Relaxed structures: RuSb2

The amount of Sn in RuSb2 was varied, by putting it in place of one Sb atom in cells of 24, 12 and 6 atoms. In each cell the atoms and the lattice relaxed.

Sn substituting for Sb in RuSb2 (Pnnm), 6.25% Sn, relaxed in PBE (VASP):
24
Lattice="-6.042 -0.0074 -6.4449 6.042 0.0074 -6.4449 6.0337 -6.7273 0" pbc="T T T"
Sb 4.126 -5.763 -11.282
Ru 3.004 -3.358 -11.281
Sb 1.896 -0.954 -11.284
Ru 6.032 -6.723 -9.665
Sb 4.93 -2.397 -9.678
Sb 1.109 -4.317 -9.643
Sb 4.125 -5.764 -8.056
Ru 3.046 -3.35 -8.088
Sb 1.912 -0.957 -8.059
Sn 1.122 -4.354 -6.445
Sb 7.149 -4.324 -6.445
Sb -1.122 -2.421 -6.445
Sb 4.92 -2.427 -6.445
Ru -0.001 -0.001 -6.445
Ru 6.015 -0.025 -6.445
Sb 4.125 -5.764 -4.834
Ru 3.046 -3.35 -4.802
Sb 1.912 -0.957 -4.831
Ru 6.032 -6.723 -3.225
Sb 1.109 -4.317 -3.247
Sb 4.93 -2.397 -3.212
Sb 4.126 -5.763 -1.607
Ru 3.004 -3.358 -1.609
Sb 1.896 -0.954 -1.606

Sn substituting for Sb in RuSb2 (Pnnm), 12.5% Sn, relaxed in PBE (VASP):
12
Lattice="0 0 -6.4379 -0.0084 -6.7157 0 -6.079 -0.0074 -3.219" pbc="T T T"
Ru -3.026 -3.341 -8.022
Sb -4.166 -0.951 -8.047
Sb -4.967 -4.294 -6.438
Sb -1.127 -2.443 -6.438
Ru -0.024 -0.044 -6.438
Ru -3.026 -3.341 -4.854
Sb -1.927 -5.755 -4.832
Sb -4.166 -0.951 -4.829
Ru -0.017 -6.707 -3.219
Sn -4.933 -4.353 -3.219
Sb -1.139 -2.399 -3.219
Sb -1.927 -5.755 -1.606

Sn substituting for Sb in RuSb2 (Pnnm), 25% Sn, relaxed in PBE (VASP):
6
Lattice="0 0 3.2145 6.1243 0.0128 0 0.0147 6.7116 0" pbc="T T T"
Sn 1.173 2.392 0
Sb 4.974 4.306 0
Ru 6.108 6.693 0
Sb 4.194 0.972 1.607
Ru 3.107 3.397 1.607
Sb 1.931 5.775 1.607

Sn substituting for Sb in RuSb2 (Pnnm), 25% Sn, relaxed in r2SCAN (VASP):
6
Lattice="0 0 3.2017 6.0877 0.0085 0 0.0101 6.6634 0" pbc="T T T"
Sn 1.169 2.386 0
Sb 4.941 4.257 0
Ru 6.068 6.646 0
Sb 4.169 0.955 1.601
Ru 3.08 3.368 1.601
Sb 1.914 5.74 1.601
